Relaxed structures: CoPtGe2

Films of CoPtGe2 with (100) faces were cut to different thicknesses. Each has the bulk's composition, and bare surfaces. Indices refer to the conventional cell of the ordered crystal (Pmn21). The in-plane lattice was held at the bulk's, and all atoms relaxed.

CoPtGe2 (Pmn21), relaxed in PBE (GPAW):
{"group": "Pmn2_1", "cell": {"a": 3.612, "b": 5.433, "c": 6.162}, "sites": [["Co", "2a", 0, 0.7519, 0.799], ["Ge", "2a", 0, 0.4281, 0.0878], ["Ge", "2a", 0, 0.9477, 0.4153], ["Pt", "2a", 0, 0.2581, 0.6978]]}

The (100) surface of CoPtGe2 (Pmn21), 3.6 Å film, relaxed in PBE (GPAW):
8
Lattice="5.4339 0 0 0 6.1616 0 0 0 14.8072" pbc="T T F"
Ge 0 0 6.103
Ge 2.717 3.081 6.102
Co 1.358 1.54 7.403
Pt 4.075 1.541 7.403
Pt 1.359 4.621 7.404
Co 4.075 4.621 7.404
Ge 2.717 0 8.706
Ge 0 3.081 8.704

The (100) surface of CoPtGe2 (Pmn21), 5.4 Å film, relaxed in PBE (GPAW):
12
Lattice="5.4339 0 0 0 6.1616 0 0 0 16.6145" pbc="T T F"
Ge 2.398 2.602 6.517
Pt 1.467 4.898 6.485
Ge 5.043 0.302 6.575
Co 4.081 4.353 6.863
Co 1.332 1.384 8.307
Pt 4.086 1.889 8.307
Ge 0.393 3.63 8.307
Ge 2.914 5.754 8.307
Co 4.081 4.353 9.751
Ge 5.043 0.302 10.039
Ge 2.398 2.602 10.097
Pt 1.467 4.898 10.129

The (100) surface of CoPtGe2 (Pmn21), 7.2 Å film, relaxed in PBE (GPAW):
16
Lattice="5.4339 0 0 0 6.1616 0 0 0 18.4217" pbc="T T F"
Ge 5.024 0.295 6.438
Ge 2.325 2.644 6.464
Pt 1.476 4.934 6.612
Co 4.1 4.348 6.79
Pt 4.05 1.841 8.137
Co 1.336 1.31 8.16
Ge 0.29 3.64 8.371
Ge 3.04 5.635 8.427
Ge 2.394 2.554 9.994
Ge 5.144 0.559 10.051
Co 4.098 4.391 10.262
Pt 1.384 4.922 10.285
Co 1.334 1.268 11.631
Pt 3.958 1.853 11.81
Ge 0.41 3.376 11.984
Ge 3.109 5.724 11.958
